Relaxed structures: Pd2RuNiGe2

Hydrostatic pressure was applied to Pd2RuNiGe2. The atoms and the lattice relaxed at each pressure.

Pd2RuNiGe2 (P-6m2), at 2.5 GPa, relaxed in PBEsol (GPAW):
{"group": "P-6m2", "cell": {"a": 4.162, "c": 5.399}, "sites": [["Ge", "1c", "1/3", "2/3", 0], ["Ge", "1f", "2/3", "1/3", 0.5], ["Ni", "1e", "2/3", "1/3", 0], ["Pd", "2g", 0, 0, 0.2436], ["Ru", "1d", "1/3", "2/3", 0.5]]}

Pd2RuNiGe2 (P-6m2), at 5 GPa, relaxed in PBEsol (GPAW):
{"group": "P-6m2", "cell": {"a": 4.149, "c": 5.37}, "sites": [["Ge", "1c", "1/3", "2/3", 0], ["Ge", "1f", "2/3", "1/3", 0.5], ["Ni", "1e", "2/3", "1/3", 0], ["Pd", "2g", 0, 0, 0.2437], ["Ru", "1d", "1/3", "2/3", 0.5]]}

Pd2RuNiGe2 (P-6m2), at 7.5 GPa, relaxed in PBEsol (GPAW):
{"group": "P-6m2", "cell": {"a": 4.137, "c": 5.343}, "sites": [["Ge", "1c", "1/3", "2/3", 0], ["Ge", "1f", "2/3", "1/3", 0.5], ["Ni", "1e", "2/3", "1/3", 0], ["Pd", "2g", 0, 0, 0.2438], ["Ru", "1d", "1/3", "2/3", 0.5]]}
